Relaxed structures: MnCr2S4

In MnCr2S4, every S atom was replaced by O, Se or Te. Each began in the structure of MnCr2S4, and the atoms and the lattice relaxed within its symmetry.

MnCr2Se4 (C2/m), spin-polarized, relaxed in PBEsol (VASP):
{"group": "C2/m", "cell": {"a": 13.016, "b": 3.622, "c": 6.298, "beta": 118.77}, "sites": [["Cr", "4i", 0.2481, 0.5, 0.7599], ["Mn", "2a", 0, 0, 0], ["Se", "4i", 0.1279, 0, 0.7919], ["Se", "4i", 0.1325, 0.5, 0.3033]]}

MnCr2Se4 (C2/m), held on the lattice of MnCr2S4, spin-polarized, relaxed in PBEsol (VASP):
{"group": "C2/m", "cell": {"a": 12.421, "b": 3.407, "c": 5.923, "beta": 118.43}, "sites": [["Cr", "4i", 0.2463, 0.5, 0.806], ["Mn", "2a", 0, 0, 0], ["Se", "4i", 0.1063, 0, 0.7585], ["Se", "4i", 0.139, 0.5, 0.3038]]}
